Relaxed structures: MoGe2

One point defect at a time was put into MoGe2: Ge vacancy; C interstitial. The perfect cell has 27 atoms. Its lattice was held, and the atoms relaxed.

A neutral Ge vacancy in MoGe2 (I4/mmm), 27-atom cell, relaxed in PBE (Quantum ESPRESSO):
{"group": "I4mm", "cell": {"a": 10.004, "c": 8.286}, "sites": [["Ge", "2a", 0, 0, 0.3773], ["Ge", "8c", 0.1592, 0.1592, 0.8323], ["Ge", "8c", 0.1647, 0.1647, 0.1656], ["Ge", "8d", 0, 0.3273, 0.6595], ["Ge", "8d", 0, 0.3352, 0.3353], ["Mo", "2a", 0, 0, 0.011], ["Mo", "8c", 0.1737, 0.1737, 0.4949], ["Mo", "8d", 0, 0.3349, 0.9998]]}

A neutral C interstitial in MoGe2 (I4/mmm), 27-atom cell, relaxed in PBE (Quantum ESPRESSO):
{"group": "Immm", "cell": {"a": 8.286, "b": 10.004, "c": 10.004}, "sites": [["C", "2b", 0, 0.5, 0.5], ["Ge", "4f", 0.1619, 0, 0.5], ["Ge", "8m", 0.1617, 0, 0.1707], ["Ge", "8n", 0.167, 0.325, 0.5], ["Ge", "16o", 0.163, 0.331, 0.1646], ["Mo", "2d", 0, 0.5, 0], ["Mo", "4g", 0, 0.1624, 0], ["Mo", "4j", 0, 0.5, 0.3096], ["Mo", "8l", 0, 0.1677, 0.3331]]}
